Relaxed structures: MoTe2

A uniaxial stress strained a sheet of MoTe2 along a shortest lattice vector. Positive strain is tensile. The atoms and the rest of the lattice relaxed, so that the only stress is the imposed one.

A sheet of MoTe2, +1.2% uniaxial strain along a shortest lattice vector, relaxed in PBEsol (GPAW):
3
Lattice="3.5245 0 0 -1.7622 3.0084 0 0 0 16.632" pbc="T T F"
Te 1.762 1.005 6.52
Mo 0 2.001 8.316
Te 1.762 1.005 10.112

A sheet of MoTe2, +2.4% uniaxial strain along a shortest lattice vector, relaxed in PBEsol (GPAW):
3
Lattice="3.5663 0 0 -1.7831 2.9998 0 0 0 16.632" pbc="T T F"
Te 1.783 1.005 6.526
Mo 0 1.99 8.316
Te 1.783 1.005 10.106

A sheet of MoTe2, +4.8% uniaxial strain along a shortest lattice vector, relaxed in PBEsol (GPAW):
3
Lattice="3.6499 0 0 -1.8249 2.9802 0 0 0 16.632" pbc="T T F"
Te 1.825 1.004 6.538
Mo 0 1.966 8.316
Te 1.825 1.004 10.094

A sheet of MoTe2, +4.8% uniaxial strain along a shortest lattice vector, other dimensions held, relaxed in PBEsol (GPAW):
3
Lattice="3.6499 0 0 -1.8249 3.0161 0 0 0 16.632" pbc="T T F"
Te 1.825 1.013 6.545
Mo 0 1.995 8.316
Te 1.825 1.013 10.087
